Relaxed structures: AlB2N3

Shear strain was applied to AlB2N3 between [010] and [001]. The strain is the decrease of the right angle between them, in hundredths of a radian. Indices refer to the conventional cell of the ordered crystal (Cmc21). Only the atoms relaxed in the strained cells.

AlB2N3 (Cmc21), +1.2% shear strain between [010] and [001], relaxed in PBE (GPAW):
{"group": "Cm", "cell": {"a": 14.734, "b": 2.733, "c": 4.372, "beta": 90.69}, "sites": [["Al", "2a", 0.2163, 0, 0.0143], ["Al", "2a", 0.2835, 0.5, 0.515], ["B", "2a", 0.0473, 0.5, 0.0044], ["B", "2a", 0.1012, 0, 0.4993], ["B", "2a", 0.3988, 0.5, 0.9995], ["B", "2a", 0.4526, 0, 0.5042], ["N", "2a", 0.0527, 0.5, 0.6309], ["N", "2a", 0.094, 0, 0.1359], ["N", "2a", 0.2038, 0, 0.5895], ["N", "2a", 0.2964, 0.5, 0.0902], ["N", "2a", 0.4061, 0.5, 0.6361], ["N", "2a", 0.4474, 0, 0.1307]]}

AlB2N3 (Cmc21), +2.4% shear strain between [010] and [001], relaxed in PBE (GPAW):
{"group": "Cm", "cell": {"a": 14.735, "b": 2.733, "c": 4.373, "beta": 91.38}, "sites": [["Al", "2a", 0.2161, 0, 0.0139], ["Al", "2a", 0.2835, 0.5, 0.5153], ["B", "2a", 0.0472, 0.5, 0.0045], ["B", "2a", 0.1013, 0, 0.4992], ["B", "2a", 0.3988, 0.5, 0.9997], ["B", "2a", 0.4526, 0, 0.5041], ["N", "2a", 0.0528, 0.5, 0.6311], ["N", "2a", 0.094, 0, 0.1358], ["N", "2a", 0.2039, 0, 0.5891], ["N", "2a", 0.2964, 0.5, 0.0906], ["N", "2a", 0.4061, 0.5, 0.6362], ["N", "2a", 0.4474, 0, 0.1307]]}

AlB2N3 (Cmc21), +3.6% shear strain between [010] and [001], relaxed in PBE (GPAW):
{"group": "Cm", "cell": {"a": 14.736, "b": 2.733, "c": 4.373, "beta": 92.06}, "sites": [["Al", "2a", 0.216, 0, 0.0134], ["Al", "2a", 0.2834, 0.5, 0.5157], ["B", "2a", 0.0471, 0.5, 0.0046], ["B", "2a", 0.1013, 0, 0.499], ["B", "2a", 0.3987, 0.5, 0.9998], ["B", "2a", 0.4525, 0, 0.5041], ["N", "2a", 0.0529, 0.5, 0.6312], ["N", "2a", 0.0939, 0, 0.1357], ["N", "2a", 0.204, 0, 0.5887], ["N", "2a", 0.2964, 0.5, 0.0909], ["N", "2a", 0.4062, 0.5, 0.6364], ["N", "2a", 0.4474, 0, 0.1306]]}
